Relaxed structures: PbSe

In PbSe, every Se atom was replaced by S or Te. Each began in the structure of PbSe, and the atoms and the lattice relaxed within its symmetry.

PbS (Fm-3m), held on the lattice of PbSe, relaxed in PBE (VASP):
{"group": "Fm-3m", "cell": {"a": 6.218}, "sites": [["Pb", "4a", 0, 0, 0], ["S", "4b", 0, 0, 0.5]]}
